Relaxed structures: SiGe5N8

In SiGe5N8, every N atom was replaced by P, As or Sb. Each began in the structure of SiGe5N8, and the atoms and the lattice relaxed within its symmetry.

SiGe5Sb8 (Pm), unstable to distortion according to a learned potential, relaxed in PBEsol (VASP):
{"group": "Pm", "cell": {"a": 10.858, "b": 4.331, "c": 11.043, "beta": 119.26}, "sites": [["Ge", "1a", 0.1945, 0, 0.8178], ["Ge", "1a", 0.6193, 0, 0.7997], ["Ge", "1b", 0.3833, 0.5, 0.2019], ["Ge", "1b", 0.8032, 0.5, 0.1788], ["Ge", "1b", 0.8109, 0.5, 0.6075], ["Sb", "1a", 0.3352, 0, 0.6735], ["Sb", "1a", 0.4176, 0, 0.3669], ["Sb", "1a", 0.6344, 0, 0.0549], ["Sb", "1a", 0.9422, 0, 0.5744], ["Sb", "1b", 0.0606, 0.5, 0.4174], ["Sb", "1b", 0.3627, 0.5, 0.9443], ["Sb", "1b", 0.5739, 0.5, 0.6318], ["Sb", "1b", 0.6674, 0.5, 0.3282], ["Si", "1a", 0.1949, 0, 0.4029]]}
